Computed properties of PdPtF8 (Imm2)

This crystal was built from PdF4 (Fdd2) by replacing 50% of the Pd by Pt in an ordered pattern.

Structure relaxed by HSE06 in the program VASP. Also run on that structure: rSCAN (GPAW). Relaxed separately: r2SCAN (VASP) and the machine-learned potential SevenNet-0.

Computing times, on virtual CPUs of a shared Intel Xeon server
Method | k-points | One run
HSE06 (VASP) | 3×3×3 | not given
r2SCAN (VASP) | 6×6×6 | not given
rSCAN (GPAW) | 6×6×6 | 8.5 min on 6 CPUs
SCAN+rVV10 (VASP) | 6×6×6 | not given
HSEsol (VASP) | 3×3×3 | not given
SevenNet-0 | n/a | under 1 s on 1 CPU
PBEsol+DMFT (w2dynamics) | 8×8×8 | not given
One run is the wall time to compute the 10-atom cell from scratch, at fixed geometry with those k-points, plus any analysis of its bands, orbitals and charges, which differs between methods. Semilocal runs correct the energies, forces and stresses of HSE06 (VASP) and HSEsol (VASP) for a coarse k-mesh, and a single run's time leaves them out. DMFT's k-points and times are for primitive cells, which can have fewer atoms, and one run covers its bands and all the iterations of its loop.

Spin-orbit coupling is left out of the properties listed below, though the crystal holds Pt. The HSE06 k-mesh is coarse, which can put its gap about 0.05 eV off.

data_PdPtF8
_symmetry_space_group_name_H-M 'Imm2'
_symmetry_Int_Tables_number 44
_cell_length_a 6.627
_cell_length_b 6.648
_cell_length_c 5.984
_cell_angle_alpha 90
_cell_angle_beta 90
_cell_angle_gamma 90
loop_
_atom_site_label
_atom_site_fract_x
_atom_site_fract_y
_atom_site_fract_z
F1 0.203 0 0.7683
F2 0 0.3013 0.5235
F3 0.2073 0 0.2375
F4 0 0.2938 0.9874
Pt1 0 0 0.9851
Pd1 0.5 0 0.2355

Pd has 6 F at 1.83 to 2.04 Å; Pt has 6 F at 1.87 to 2.04 Å.

Band gap (eV): HSE06 gives 2.55, r2SCAN gives 1.01, rSCAN gives 1.26
Formation energy (eV/atom): HSE06 gives −1.266, r2SCAN gives −1.396, SevenNet-0 gives −1.145
Volume per atom (Å³): HSE06 gives 13.18, r2SCAN gives 12.71, SevenNet-0 gives 13.94

In HSE06 the gap is indirect. LDA in the program GPAW disagrees on the volume per atom, giving 11.71 Å³. Dynamical mean-field theory (PBEsol+DMFT in w2dynamics; U = 5.2 eV and J = 0.7 eV on Pd d; a static U of 12 eV on F p) describes the paramagnet at 600 K. Such results depend on U and J, and a gap is typically 0.6 eV off. The paramagnet is an insulator, whose states are 2% Pd d just below the gap and 58% just above. It has a gap of about 1.3 eV and no large unscreened d moment.

At 0 K, PBEsol in the program VASP finds a vibration that is very soft or unstable.